Relaxed structures: TiAu4

A uniaxial stress strained TiAu4 along [100]. Positive strain is tensile. The atoms and the rest of the lattice relaxed, so that the only stress is the imposed one.

TiAu4 (I4/m), relaxed in HISS:
{"group": "I4/m", "cell": {"a": 6.557, "c": 3.905}, "sites": [["Au", "8h", 0.1045, 0.7079, 0.5], ["Ti", "2a", 0, 0, 0]]}

TiAu4 (I4/m), +0.5% uniaxial strain along [100], relaxed in r2SCAN:
{"group": "C2/m", "cell": {"a": 9.257, "b": 3.958, "c": 6.529, "beta": 134.81}, "sites": [["Au", "4i", 0.1053, 0.5, 0.3985], ["Au", "4i", 0.2073, 0, 0.8126], ["Ti", "2a", 0, 0, 0]]}

TiAu4 (I4/m), +0.5% uniaxial strain along [100], relaxed in PBEsol:
{"group": "C2/m", "cell": {"a": 9.171, "b": 3.933, "c": 6.467, "beta": 134.83}, "sites": [["Au", "4i", 0.1051, 0.5, 0.3992], ["Au", "4i", 0.2063, 0, 0.8115], ["Ti", "2a", 0, 0, 0]]}

TiAu4 (I4/m), +0.5% uniaxial strain along [100], relaxed in HSE06:
{"group": "C2/m", "cell": {"a": 9.287, "b": 3.917, "c": 6.552, "beta": 134.81}, "sites": [["Au", "4i", 0.1049, 0.5, 0.3973], ["Au", "4i", 0.2079, 0, 0.8128], ["Ti", "2a", 0, 0, 0]]}

TiAu4 (I4/m), +0.5% uniaxial strain along [100], relaxed in HISS:
{"group": "C2/m", "cell": {"a": 9.286, "b": 3.891, "c": 6.554, "beta": 134.79}, "sites": [["Au", "4i", 0.1043, 0.5, 0.3964], ["Au", "4i", 0.2082, 0, 0.8127], ["Ti", "2a", 0, 0, 0]]}

TiAu4 (I4/m), +1% uniaxial strain along [100], relaxed in r2SCAN:
{"group": "C2/m", "cell": {"a": 9.273, "b": 3.944, "c": 6.525, "beta": 134.63}, "sites": [["Au", "4i", 0.1051, 0.5, 0.3984], ["Au", "4i", 0.2076, 0, 0.8129], ["Ti", "2a", 0, 0, 0]]}

TiAu4 (I4/m), +1% uniaxial strain along [100], relaxed in PBEsol:
{"group": "C2/m", "cell": {"a": 9.188, "b": 3.92, "c": 6.462, "beta": 134.65}, "sites": [["Au", "4i", 0.105, 0.5, 0.3992], ["Au", "4i", 0.2066, 0, 0.8118], ["Ti", "2a", 0, 0, 0]]}

TiAu4 (I4/m), +1% uniaxial strain along [100], relaxed in HSE06:
{"group": "C2/m", "cell": {"a": 9.301, "b": 3.904, "c": 6.549, "beta": 134.61}, "sites": [["Au", "4i", 0.1046, 0.5, 0.3972], ["Au", "4i", 0.2082, 0, 0.8131], ["Ti", "2a", 0, 0, 0]]}

TiAu4 (I4/m), +1% uniaxial strain along [100], relaxed in HISS:
{"group": "C2/m", "cell": {"a": 9.299, "b": 3.878, "c": 6.55, "beta": 134.58}, "sites": [["Au", "4i", 0.104, 0.5, 0.3962], ["Au", "4i", 0.2085, 0, 0.8129], ["Ti", "2a", 0, 0, 0]]}

TiAu4 (I4/m), +1.5% uniaxial strain along [100], relaxed in r2SCAN:
{"group": "C2/m", "cell": {"a": 9.288, "b": 3.931, "c": 6.522, "beta": 134.43}, "sites": [["Au", "4i", 0.1049, 0.5, 0.3983], ["Au", "4i", 0.208, 0, 0.8131], ["Ti", "2a", 0, 0, 0]]}

TiAu4 (I4/m), +1.5% uniaxial strain along [100], relaxed in PBEsol:
{"group": "C2/m", "cell": {"a": 9.204, "b": 3.908, "c": 6.458, "beta": 134.46}, "sites": [["Au", "4i", 0.1048, 0.5, 0.3991], ["Au", "4i", 0.2069, 0, 0.812], ["Ti", "2a", 0, 0, 0]]}

TiAu4 (I4/m), +1.5% uniaxial strain along [100], relaxed in HSE06:
{"group": "C2/m", "cell": {"a": 9.315, "b": 3.89, "c": 6.546, "beta": 134.41}, "sites": [["Au", "4i", 0.1044, 0.5, 0.3969], ["Au", "4i", 0.2085, 0, 0.8133], ["Ti", "2a", 0, 0, 0]]}

TiAu4 (I4/m), +1.5% uniaxial strain along [100], relaxed in HISS:
{"group": "C2/m", "cell": {"a": 9.312, "b": 3.864, "c": 6.548, "beta": 134.38}, "sites": [["Au", "4i", 0.1037, 0.5, 0.3958], ["Au", "4i", 0.2088, 0, 0.813], ["Ti", "2a", 0, 0, 0]]}

TiAu4 (I4/m), +1.5% uniaxial strain along [100], other dimensions held, relaxed in r2SCAN:
{"group": "C2/m", "cell": {"a": 9.311, "b": 3.97, "c": 6.535, "beta": 134.57}, "sites": [["Au", "4i", 0.1053, 0.5, 0.8121], ["Au", "4i", 0.2081, 0, 0.6027], ["Ti", "2a", 0, 0, 0]]}

TiAu4 (I4/m), +1.5% uniaxial strain along [100], other dimensions held, relaxed in PBEsol:
{"group": "C2/m", "cell": {"a": 9.222, "b": 3.945, "c": 6.472, "beta": 134.57}, "sites": [["Au", "4i", 0.1052, 0.5, 0.8111], ["Au", "4i", 0.207, 0, 0.6017], ["Ti", "2a", 0, 0, 0]]}

TiAu4 (I4/m), +1.5% uniaxial strain along [100], other dimensions held, relaxed in HSE06:
{"group": "C2/m", "cell": {"a": 9.341, "b": 3.93, "c": 6.556, "beta": 134.57}, "sites": [["Au", "4i", 0.1049, 0.5, 0.8125], ["Au", "4i", 0.2086, 0, 0.6036], ["Ti", "2a", 0, 0, 0]]}

TiAu4 (I4/m), +1.5% uniaxial strain along [100], other dimensions held, relaxed in HISS:
{"group": "C2/m", "cell": {"a": 9.343, "b": 3.904, "c": 6.557, "beta": 134.57}, "sites": [["Au", "4i", 0.1043, 0.5, 0.8124], ["Au", "4i", 0.2088, 0, 0.6044], ["Ti", "2a", 0, 0, 0]]}
